Crystal record: SnPbGe2Se3S (Cm)

This crystal was derived from GeSe (Pnma) by replacing 50% of the Ge by Sn in an ordered pattern, then replacing 50% of the Sn by Pb in an ordered pattern, then replacing 25% of the Se by S in an ordered pattern.

How was it computed?
Our DFT code relaxed the cell in rVV10, with our DFT code's soft PAW datasets, plane waves to 420 eV, Gaussian smearing of 0.02 eV. That geometry also served for the hybrid HSE06@PBE (GPAW).

Computing times, on virtual CPUs of a shared Intel Xeon (Granite Rapids) server
Method | k-points | One run
rVV10 (our DFT code) | 4×4×4 | not given
GLLB-SC (GPAW) | 4×4×4 | 3.7 min on 4 CPUs
HSE06@PBE (GPAW) | 2×2×2 | 6.4 min on 4 CPUs
One run is the wall time to compute the 16-atom cell from scratch, at fixed geometry with those k-points, plus any analysis of its bands, orbitals and charges, which differs between methods.

The HSE06@PBE k-mesh misses a band edge, which was reached by a step of 0.25 eV along the rVV10 bands. Spin-orbit coupling is left out of the properties listed below, though the crystal holds Pb. The formation energy's elemental references include the S8 molecule. In rVV10, the conduction edge lies off the points of symmetry and was only roughly located, which at times puts the electron mass 10% or more off. The geometry comes from the rVV10 functional, which tends to make lattice constants too large, by up to about 3%.

Where are the atoms?
The crystal is monoclinic, Cm (No. 8), with a = 9.068 Å, b = 8.146 Å, c = 12.309 Å, β = 111.4°. Its sites are Pb 2a (0.266, 0, 0.8873), 2a (0.766, 0, 0.8895); Ge 4b (0.013, 0.259, 0.1286), 4b (0.364, 0.261, 0.6234); Sn 2a (0.875, 0, 0.3818), 2a (0.383, 0, 0.3940); S 2a (0.694, 0, 0.1426), 2a (0.699, 0, 0.6401); Se 2a (0.203, 0, 0.1439), 4b (0.020, 0.250, 0.8446), 4b (0.069, 0.250, 0.3483), 2a (0.183, 0, 0.6311).

What does the calculation predict?
Method | Band gap (eV) | Formation energy (eV/atom) | Volume per atom (Å³) | Harmonic-mean electron mass (m_e)
rVV10 | 0.73 | −0.406 | 26.46 | 0.327
HSE06@PBE | 1.25 | n/a | n/a | n/a

In rVV10 the gap is indirect; the valence edge is mainly Se p.

What is known of its stability?
Its rVV10 energy of mixing from SnPbGe2Se4 and SnPbGe2S4 in the Pm structure is +12 meV/atom.